Relaxed structures: PtPdNi3

In PtPdNi3, one Pd atom in 6 was replaced by Co, Ag or Au. All runs used one cell of 30 atoms, in which the atoms and the lattice relaxed.

Co substituting for Pd in PtPdNi3 (C2/m), 1 in 6, spin-polarized, relaxed in r2SCAN:
30
Lattice="-4.2109 -3.9633 -0.017 -4.2109 3.9633 -0.017 0.8271 0 -11.3564" pbc="T T T"
Ni -4.534 -2.64 -10.912
Ni -4.528 0 -10.907
Ni -4.534 2.64 -10.912
Ni -6.882 0 -9.864
Ni -2.677 -1.324 -9.847
Ni -2.677 1.324 -9.847
Pt -5.01 -1.323 -8.774
Pt -0.784 0 -8.776
Pt -5.01 1.323 -8.774
Pd -3.064 0 -7.392
Pd -3.079 -2.642 -7.329
Pd -3.079 2.642 -7.329
Ni -0.784 0 -6.17
Ni -4.985 -1.281 -6.14
Ni -4.985 1.281 -6.14
Ni -2.642 -1.254 -5.186
Ni -6.778 0 -5.174
Ni -2.642 1.254 -5.186
Pd -4.534 -2.605 -4.019
Co -4.478 0 -4.036
Pd -4.534 2.605 -4.019
Pt -6.735 0 -2.68
Pt -2.629 -1.311 -2.629
Pt -2.629 1.311 -2.629
Ni -4.92 -1.329 -1.558
Ni -0.704 0 -1.563
Ni -4.92 1.329 -1.558
Ni -3.056 -2.653 -0.508
Ni -3.051 0 -0.491
Ni -3.056 2.653 -0.508

Co substituting for Pd in PtPdNi3 (C2/m), 1 in 6, spin-polarized, relaxed in PBEsol:
30
Lattice="-4.2067 -3.9297 -0.0071 -4.2067 3.9297 -0.0071 0.8524 0 -11.2149" pbc="T T T"
Ni -4.507 -2.618 -10.78
Ni -4.502 0 -10.774
Ni -4.507 2.618 -10.78
Ni -2.67 -1.317 -9.699
Ni -6.873 0 -9.708
Ni -2.67 1.317 -9.699
Pt -0.762 0 -8.651
Pt -4.984 -1.312 -8.643
Pt -4.984 1.312 -8.643
Pd -3.032 0 -7.302
Pd -3.045 -2.619 -7.247
Pd -3.045 2.619 -7.247
Ni -4.957 -1.276 -6.058
Ni -0.762 0 -6.087
Ni -4.957 1.276 -6.058
Ni -2.632 -1.258 -5.108
Ni -6.76 0 -5.097
Ni -2.632 1.258 -5.108
Co -4.495 0 -3.96
Pd -4.535 -2.579 -3.946
Pd -4.535 2.579 -3.946
Pt -2.615 -1.297 -2.594
Pt -6.733 0 -2.631
Pt -2.615 1.297 -2.594
Ni -4.892 -1.306 -1.55
Ni -0.679 0 -1.555
Ni -4.892 1.306 -1.55
Ni -3.048 -2.628 -0.482
Ni -3.046 0 -0.457
Ni -3.048 2.628 -0.482

Ag substituting for Pd in PtPdNi3 (C2/m), 1 in 6, spin-polarized, relaxed in r2SCAN:
30
Lattice="-4.235 -3.9855 -0.0158 -4.235 3.9855 -0.0158 0.8352 0 -11.41" pbc="T T T"
Ni -4.563 0 -10.956
Ni -4.563 -2.662 -10.948
Ni -4.563 2.662 -10.948
Ni -2.69 -1.327 -9.886
Ni -6.926 0 -9.904
Ni -2.69 1.327 -9.886
Pt -5.035 -1.327 -8.836
Pt -0.808 0 -8.81
Pt -5.035 1.327 -8.836
Pd -3.101 -2.659 -7.406
Pd -3.114 0 -7.375
Pd -3.101 2.659 -7.406
Ni -5.027 -1.349 -6.253
Ni -5.027 1.349 -6.253
Ni -0.803 0 -6.22
Ni -6.864 0 -5.255
Ni -2.577 -1.367 -5.225
Ni -2.577 1.367 -5.225
Pd -4.535 -2.662 -4.048
Ag -4.546 0 -4.035
Pd -4.535 2.662 -4.048
Pt -2.579 -1.335 -2.603
Pt -6.855 0 -2.618
Pt -2.579 1.335 -2.603
Ni -4.938 -1.335 -1.535
Ni -0.712 0 -1.522
Ni -4.938 1.335 -1.535
Ni -3.078 -2.656 -0.479
Ni -3.087 0 -0.49
Ni -3.078 2.656 -0.479

Ag substituting for Pd in PtPdNi3 (C2/m), 1 in 6, spin-polarized, relaxed in PBEsol:
30
Lattice="-4.2284 -3.9583 -0.0032 -4.2284 3.9583 -0.0032 0.8671 0 -11.2447" pbc="T T T"
Ni -4.527 -2.645 -10.79
Ni -4.525 0 -10.798
Ni -4.527 2.645 -10.79
Ni -2.688 -1.316 -9.718
Ni -6.919 0 -9.717
Ni -2.688 1.316 -9.718
Pt -5.009 -1.319 -8.687
Pt -0.789 0 -8.67
Pt -5.009 1.319 -8.687
Pd -3.063 -2.639 -7.305
Pd -3.074 0 -7.278
Pd -3.063 2.639 -7.305
Ni -4.999 -1.342 -6.147
Ni -0.772 0 -6.124
Ni -4.999 1.342 -6.147
Ni -6.842 0 -5.153
Ni -2.573 -1.344 -5.135
Ni -2.573 1.344 -5.135
Pd -4.519 -2.644 -3.961
Ag -4.536 0 -3.958
Pd -4.519 2.644 -3.961
Pt -2.565 -1.325 -2.565
Pt -6.826 0 -2.562
Pt -2.565 1.325 -2.565
Ni -4.898 -1.325 -1.514
Ni -0.679 0 -1.516
Ni -4.898 1.325 -1.514
Ni -3.07 0 -0.458
Ni -3.065 -2.638 -0.444
Ni -3.065 2.638 -0.444

Au substituting for Pd in PtPdNi3 (C2/m), 1 in 6, spin-polarized, relaxed in r2SCAN:
30
Lattice="-4.2362 -3.989 -0.0156 -4.2362 3.989 -0.0156 0.8358 0 -11.4109" pbc="T T T"
Ni -4.562 -2.661 -10.95
Ni -4.562 0 -10.955
Ni -4.562 2.661 -10.95
Ni -2.692 -1.328 -9.883
Ni -6.928 0 -9.902
Ni -2.692 1.328 -9.883
Pt -5.041 -1.329 -8.836
Pt -0.806 0 -8.816
Pt -5.041 1.329 -8.836
Pd -3.106 -2.66 -7.408
Pd -3.11 0 -7.394
Pd -3.106 2.66 -7.408
Ni -5.033 -1.351 -6.254
Ni -5.033 1.351 -6.254
Ni -0.798 0 -6.221
Ni -6.856 0 -5.254
Ni -2.581 -1.355 -5.23
Ni -2.581 1.355 -5.23
Au -4.537 0 -4.058
Pd -4.534 -2.672 -4.045
Pd -4.534 2.672 -4.045
Pt -2.582 -1.334 -2.593
Pt -6.848 0 -2.61
Pt -2.582 1.334 -2.593
Ni -4.942 -1.337 -1.537
Ni -0.707 0 -1.524
Ni -4.942 1.337 -1.537
Ni -3.081 -2.659 -0.473
Ni -3.085 0 -0.478
Ni -3.081 2.659 -0.473

Au substituting for Pd in PtPdNi3 (C2/m), 1 in 6, spin-polarized, relaxed in PBEsol:
30
Lattice="-4.2312 -3.9623 -0.0017 -4.2312 3.9623 -0.0017 0.8717 0 -11.2417" pbc="T T T"
Ni -4.525 -2.644 -10.788
Ni -4.525 0 -10.792
Ni -4.525 2.644 -10.788
Ni -2.689 -1.319 -9.712
Ni -6.922 0 -9.711
Ni -2.689 1.319 -9.712
Pt -5.013 -1.32 -8.682
Pt -0.786 0 -8.673
Pt -5.013 1.32 -8.682
Pd -3.065 -2.642 -7.303
Pd -3.071 0 -7.289
Pd -3.065 2.642 -7.303
Ni -5.001 -1.345 -6.144
Ni -0.767 0 -6.125
Ni -5.001 1.345 -6.144
Ni -2.577 -1.334 -5.136
Ni -6.841 0 -5.148
Ni -2.577 1.334 -5.136
Pd -4.521 -2.655 -3.955
Au -4.533 0 -3.972
Pd -4.521 2.655 -3.955
Pt -2.566 -1.325 -2.556
Pt -6.825 0 -2.552
Pt -2.566 1.325 -2.556
Ni -4.9 -1.327 -1.513
Ni -0.672 0 -1.515
Ni -4.9 1.327 -1.513
Ni -3.068 -2.641 -0.438
Ni -3.07 0 -0.446
Ni -3.068 2.641 -0.438
